TiPtAl5 (P4/mmm)

The starting structure is a calculated one from the Alexandria database (agm002367692).

Method
r2SCAN: meta-GGA DFT (our DFT code), gave the structure
HSE06: hybrid DFT (our DFT code), relaxed for itself
PBEsol: plane-wave DFT (our DFT code), relaxed for itself

Computing times, on virtual CPUs of a shared Intel Xeon server
Method | k-points | One run
r2SCAN (our DFT code) | 10×10×6 | 72 s on 1 CPU
PBEsol (our DFT code) | 10×10×6 | 46 s on 1 CPU
SCAN (VASP) | 10×10×6 | not given
mBEEF (VASP) | 10×10×6 | not given
HSE06 (our DFT code) | 8×8×5 | 72 s on 4 CPUs
PBEsol+DMFT (w2dynamics) | 10×10×6 | not given
One run is the wall time to compute the 7-atom cell from scratch, at fixed geometry with those k-points, plus any analysis of its bands, orbitals and charges, which differs between methods. DMFT's k-points and times are for primitive cells, which can have fewer atoms, and one run covers its bands and all the iterations of its loop.

The resistivity is only the part that phonons cause in a perfect, ordered crystal, by the Boltzmann equation with harmonic phonons and no thermal expansion. In tests, half of 74 compounds measured 1.1 to 2 times r2SCAN's value, or 1.2 to 2.1 times PBEsol's, in part from their defects. A quarter measured more, carbides often several times as much, and a few about a third less than was computed. Spin-orbit coupling is left out, and can matter with Pt: in tests with Ta, W, Re, Ir and Pt, leaving it out put the resistivity 4 to 36% low. The mean over directions is the inverse of the mean conductivity, and is near a polycrystal's value. HSE06 tends to make a metal's bands too wide and its moments too large, so a GGA is often nearer to measurement.

Structure
The crystal is tetragonal (P4/mmm). Its primitive cell in extended XYZ format, in Å:
7
Lattice="4.1632 0 0 0 4.1632 0 0 0 6.5952" pbc="T T T"
Al 2.082 2.082 0
Al 0 2.082 1.871
Al 0 2.082 4.725
Al 2.082 0 1.871
Al 2.082 0 4.725
Ti 0 0 0
Pt 0 0 3.298

Stability
At 0 K, r2SCAN finds no imaginary vibration in a supercell of 126 atoms.

Properties
Property | Method and value
Formation energy (eV/atom) | r2SCAN gives −0.592, HSE06 gives −0.615, PBEsol gives −0.532
Volume per atom (Å³) | r2SCAN gives 16.33, HSE06 gives 16.30, PBEsol gives 16.25
Resistivity from phonons at 300 K (mean over directions), in μΩ cm | r2SCAN gives 24.7, PBEsol gives 28.5
Bulk modulus (GPa) | PBEsol gives 121

It has no band gap in r2SCAN, and the states at the Fermi level are mainly Ti d and Al p. It has none in HSE06 either. The force field EAM has no result, as it relaxes the crystal to another structure. Dynamical mean-field theory (PBEsol+DMFT in w2dynamics; U = 3.7 eV and J = 0.57 eV on Ti d) describes the paramagnet at 600 K. Such results depend on U and J. The paramagnet is a Fermi liquid. It has a mass enhancement of 1.1 and no large unscreened d moment.